Crystal record: Cs5RbO2Br2 (I4/mmm)

This crystal was built from Rb3OBr (Pm-3m) by replacing 83.3% of the Rb by Cs in an ordered pattern.

Method
Structure relaxed by PBE in the program VASP. Relaxed separately: the machine-learned potential MACE-MPA-0.

Computing times, on virtual CPUs of a shared server
Method | k-points | One run
PBE (VASP) | 4×4×4 | 4.3 min on 1 CPU
MACE-MPA-0 | n/a | under 1 s on 1 CPU
One run is the wall time to compute the 10-atom cell from scratch, at fixed geometry with those k-points, plus any analysis of its bands, orbitals and charges, which differs between methods.

A machine-learned potential finds that this structure, once disturbed, distorts and gains at least 14 meV per atom. The formation energy's elemental references include the Br2 molecule.

Properties
Method | Band gap (eV) | Formation energy (eV/atom) | Volume per atom (Å³) | Bulk modulus (GPa)
PBE | 0.29 | −1.297 | 39.81 | n/a
MACE-MPA-0 | n/a | −1.362 | 39.04 | 19

The PBE gap is so narrow that the bands may be crossed or inverted.

Stability
At 0 K, MACE-MPA-0 finds it unstable, with imaginary vibration at the zone centre (down to 42i cm⁻¹).

Structure
{"space_group": "I4/mmm (No. 139)", "abc_angstrom": [8.338, 8.338, 11.452], "angles": [90, 90, 90], "sites": [["O", "4e", 0, 0, 0.2447], ["Br", "4c", 0, 0.5, 0], ["Cs", "8f", 0.25, 0.25, 0.25], ["Cs", "2b", 0, 0, 0.5], ["Rb", "2a", 0, 0, 0]]}

Cs has 4 Br at 4.11 to 4.17 and 2 O at 2.92 to 2.95 Å; Rb has 4 Br at 4.17 and 2 O at 2.80 Å.